Cubic VCrMnSi from first principles

The starting structure is a calculated one from the Open Quantum Materials Database.

Method
VASP relaxed the cell in r2SCAN, with PBE PAW potentials (Si, V_sv, Cr, Mn_pv), a 500 eV cutoff, Gaussian smearing of 0.1 eV. A copy was also relaxed with PBEsol (VASP) and the machine-learned potential PET-OMat-S.

Computing times, on virtual CPUs of a shared Intel Xeon server
Method | k-points | One run
r2SCAN (VASP) | 11×11×11 | not given
r2SCAN (GPAW) | 11×11×11 | 1.7 min on 8 CPUs
PBEsol (VASP) | 11×11×11 | not given
OFR2 (VASP) | 11×11×11 | not given
r2SCAN-L (VASP) | 11×11×11 | not given
PET-OMat-S | n/a | under 1 s on 1 CPU
PBEsol+DMFT (w2dynamics) | 10×10×10 | not given
One run is the wall time to compute the 4-atom cell from scratch, at fixed geometry with those k-points, plus any analysis of its bands, orbitals and charges, which differs between methods. DMFT's k-points and times are for primitive cells, which can have fewer atoms, and one run covers its bands and all the iterations of its loop.

r2SCAN tends to overstate a metal's moments. The formation energy's elemental references include antiferromagnetic fcc Mn. The density of states is a broadened average over interpolated bands, and can be 20% or more from the value at the Fermi level itself. Bulk VCrMnSi was computed with parallel spins. At its relaxed geometry under PBEsol, one antiparallel start ends within 15 meV per magnetic atom, so the true order is left open. That test may not hold for r2SCAN, which finds much larger moments.

Structure
data_VCrMnSi
_symmetry_space_group_name_H-M 'F-43m'
_symmetry_Int_Tables_number 216
_cell_length_a 5.73
_cell_length_b 5.73
_cell_length_c 5.73
_cell_angle_alpha 90
_cell_angle_beta 90
_cell_angle_gamma 90
loop_
_atom_site_label
_atom_site_fract_x
_atom_site_fract_y
_atom_site_fract_z
Si1 0 0 0.5
V1 0 0 0
Cr1 0.25 0.25 0.25
Mn1 0.25 0.25 0.75

Properties
Property | Method and value
Formation energy (eV/atom) | PBEsol gives −0.440, PET-OMat-S gives −0.407
Spin moment per atom (μB) | PBEsol gives 0.45
Volume per atom (Å³) | PBEsol gives 11.40, PET-OMat-S gives 11.86
Bulk modulus (GPa) | PBEsol gives 221, PET-OMat-S gives 194
Density of states at E_F (states/eV per atom) | PBEsol gives 0.88
Shear modulus (GPa) | PBEsol gives 114, PET-OMat-S gives 114

Dynamical mean-field theory (PBEsol+DMFT in w2dynamics; U = 4.5 eV and J = 0.7 eV on Cr d; U = 6 eV and J = 0.76 eV on Mn d; U = 4.9 eV and J = 0.64 eV on V d) describes the paramagnet at 600 K. Such results depend on U and J. The paramagnet is a Fermi liquid. It has a mass enhancement of 1.7 and unscreened d moments of up to 0.7 μB.

Stability
At 0 K, PBEsol finds no imaginary vibration at the zone centre.